Relaxed structures: In4GaN5

A uniaxial stress strained In4GaN5 along [100]. Positive strain is tensile. Indices refer to the conventional cell of the ordered crystal (I4/m). On the cubic axes of the simpler crystal in which Ga and In aren't told apart, [100] is of the type <310>. The atoms and the rest of the lattice relaxed, so that the only stress is the imposed one.

In4GaN5 (I4/m), unstable to distortion according to a learned potential, relaxed in PBEsol (VASP):
{"group": "I4/m", "cell": {"a": 7.222, "c": 4.595}, "sites": [["Ga", "2b", 0, 0, 0.5], ["In", "8h", 0.1004, 0.7027, 0], ["N", "2a", 0, 0, 0], ["N", "8h", 0.0899, 0.7145, 0.5]]}

In4GaN5 (I4/m), -1.6% uniaxial strain along [100], relaxed in HSE06 (VASP):
{"group": "C2/m", "cell": {"a": 10.107, "b": 4.615, "c": 7.092, "beta": 134.27}, "sites": [["Ga", "2b", 0, 0.5, 0], ["In", "4i", 0.1005, 0, 0.8031], ["In", "4i", 0.2025, 0.5, 0.6023], ["N", "2a", 0, 0, 0], ["N", "4i", 0.0901, 0.5, 0.804], ["N", "4i", 0.2137, 0, 0.623]]}

In4GaN5 (I4/m), -1.6% uniaxial strain along [100], relaxed in PBEsol (VASP):
{"group": "C2/m", "cell": {"a": 10.131, "b": 4.621, "c": 7.106, "beta": 134.29}, "sites": [["Ga", "2b", 0, 0.5, 0], ["In", "4i", 0.1002, 0, 0.8028], ["In", "4i", 0.2024, 0.5, 0.6025], ["N", "2a", 0, 0, 0], ["N", "4i", 0.0897, 0.5, 0.8042], ["N", "4i", 0.2144, 0, 0.624]]}

In4GaN5 (I4/m), -1.6% uniaxial strain along [100], relaxed in r2SCAN (VASP):
{"group": "C2/m", "cell": {"a": 10.149, "b": 4.634, "c": 7.121, "beta": 134.28}, "sites": [["Ga", "2b", 0, 0.5, 0], ["In", "4i", 0.1005, 0, 0.8031], ["In", "4i", 0.2025, 0.5, 0.6023], ["N", "2a", 0, 0, 0], ["N", "4i", 0.0899, 0.5, 0.8042], ["N", "4i", 0.2141, 0, 0.6235]]}

In4GaN5 (I4/m), -0.8% uniaxial strain along [100], relaxed in HSE06 (VASP):
{"group": "C2/m", "cell": {"a": 10.149, "b": 4.601, "c": 7.15, "beta": 134.64}, "sites": [["Ga", "2b", 0, 0.5, 0], ["In", "4i", 0.1006, 0, 0.8033], ["In", "4i", 0.2026, 0.5, 0.6022], ["N", "2a", 0, 0, 0], ["N", "4i", 0.0902, 0.5, 0.8041], ["N", "4i", 0.2138, 0, 0.6233]]}

In4GaN5 (I4/m), -0.8% uniaxial strain along [100], relaxed in PBEsol (VASP):
{"group": "C2/m", "cell": {"a": 10.171, "b": 4.608, "c": 7.164, "beta": 134.65}, "sites": [["Ga", "2b", 0, 0.5, 0], ["In", "4i", 0.1003, 0, 0.803], ["In", "4i", 0.2025, 0.5, 0.6023], ["N", "2a", 0, 0, 0], ["N", "4i", 0.0898, 0.5, 0.8043], ["N", "4i", 0.2145, 0, 0.6243]]}

In4GaN5 (I4/m), -0.8% uniaxial strain along [100], relaxed in r2SCAN (VASP):
{"group": "C2/m", "cell": {"a": 10.191, "b": 4.62, "c": 7.179, "beta": 134.64}, "sites": [["Ga", "2b", 0, 0.5, 0], ["In", "4i", 0.1005, 0, 0.8033], ["In", "4i", 0.2026, 0.5, 0.6022], ["N", "2a", 0, 0, 0], ["N", "4i", 0.09, 0.5, 0.8043], ["N", "4i", 0.2142, 0, 0.6238]]}

In4GaN5 (I4/m), +0.8% uniaxial strain along [100], relaxed in HSE06 (VASP):
{"group": "C2/m", "cell": {"a": 10.21, "b": 4.574, "c": 7.193, "beta": 134.64}, "sites": [["Ga", "2b", 0, 0.5, 0], ["In", "4i", 0.1008, 0, 0.8037], ["In", "4i", 0.2027, 0.5, 0.602], ["N", "2a", 0, 0, 0], ["N", "4i", 0.09, 0.5, 0.804], ["N", "4i", 0.2139, 0, 0.6235]]}

In4GaN5 (I4/m), +0.8% uniaxial strain along [100], relaxed in PBEsol (VASP):
{"group": "C2/m", "cell": {"a": 10.232, "b": 4.583, "c": 7.208, "beta": 134.65}, "sites": [["Ga", "2b", 0, 0.5, 0], ["In", "4i", 0.1006, 0, 0.8034], ["In", "4i", 0.2027, 0.5, 0.6022], ["N", "2a", 0, 0, 0], ["N", "4i", 0.0896, 0.5, 0.8043], ["N", "4i", 0.2146, 0, 0.6246]]}

In4GaN5 (I4/m), +0.8% uniaxial strain along [100], relaxed in r2SCAN (VASP):
{"group": "C2/m", "cell": {"a": 10.252, "b": 4.594, "c": 7.223, "beta": 134.64}, "sites": [["Ga", "2b", 0, 0.5, 0], ["In", "4i", 0.1008, 0, 0.8037], ["In", "4i", 0.2028, 0.5, 0.6021], ["N", "2a", 0, 0, 0], ["N", "4i", 0.0899, 0.5, 0.8042], ["N", "4i", 0.2142, 0, 0.6241]]}

In4GaN5 (I4/m), +1.6% uniaxial strain along [100], relaxed in HSE06 (VASP):
{"group": "C2/m", "cell": {"a": 10.228, "b": 4.562, "c": 7.18, "beta": 134.28}, "sites": [["Ga", "2b", 0, 0.5, 0], ["In", "4i", 0.101, 0, 0.804], ["In", "4i", 0.2027, 0.5, 0.602], ["N", "2a", 0, 0, 0], ["N", "4i", 0.0897, 0.5, 0.8039], ["N", "4i", 0.2138, 0, 0.6234]]}

In4GaN5 (I4/m), +1.6% uniaxial strain along [100], relaxed in PBEsol (VASP):
{"group": "C2/m", "cell": {"a": 10.252, "b": 4.571, "c": 7.195, "beta": 134.3}, "sites": [["Ga", "2b", 0, 0.5, 0], ["In", "4i", 0.1008, 0, 0.8037], ["In", "4i", 0.2027, 0.5, 0.6021], ["N", "2a", 0, 0, 0], ["N", "4i", 0.0894, 0.5, 0.804], ["N", "4i", 0.2146, 0, 0.6246]]}

In4GaN5 (I4/m), +1.6% uniaxial strain along [100], relaxed in r2SCAN (VASP):
{"group": "C2/m", "cell": {"a": 10.271, "b": 4.581, "c": 7.21, "beta": 134.28}, "sites": [["Ga", "2b", 0, 0.5, 0], ["In", "4i", 0.101, 0, 0.804], ["In", "4i", 0.2028, 0.5, 0.602], ["N", "2a", 0, 0, 0], ["N", "4i", 0.0896, 0.5, 0.8041], ["N", "4i", 0.2142, 0, 0.624]]}

In4GaN5 (I4/m), +1.6% uniaxial strain along [100], other dimensions held, relaxed in HSE06 (VASP):
{"group": "C2/m", "cell": {"a": 10.275, "b": 4.587, "c": 7.207, "beta": 134.55}, "sites": [["Ga", "2b", 0, 0.5, 0], ["In", "4i", 0.101, 0, 0.804], ["In", "4i", 0.2028, 0.5, 0.6018], ["N", "2a", 0, 0, 0], ["N", "4i", 0.0897, 0.5, 0.8039], ["N", "4i", 0.2138, 0, 0.6235]]}

In4GaN5 (I4/m), +1.6% uniaxial strain along [100], other dimensions held, relaxed in PBEsol (VASP):
{"group": "C2/m", "cell": {"a": 10.295, "b": 4.595, "c": 7.222, "beta": 134.55}, "sites": [["Ga", "2b", 0, 0.5, 0], ["In", "4i", 0.1008, 0, 0.8037], ["In", "4i", 0.2027, 0.5, 0.602], ["N", "2a", 0, 0, 0], ["N", "4i", 0.0893, 0.5, 0.8041], ["N", "4i", 0.2146, 0, 0.6247]]}

In4GaN5 (I4/m), +1.6% uniaxial strain along [100], other dimensions held, relaxed in r2SCAN (VASP):
{"group": "C2/m", "cell": {"a": 10.317, "b": 4.607, "c": 7.237, "beta": 134.55}, "sites": [["Ga", "2b", 0, 0.5, 0], ["In", "4i", 0.101, 0, 0.804], ["In", "4i", 0.2028, 0.5, 0.6018], ["N", "2a", 0, 0, 0], ["N", "4i", 0.0895, 0.5, 0.804], ["N", "4i", 0.2142, 0, 0.6241]]}
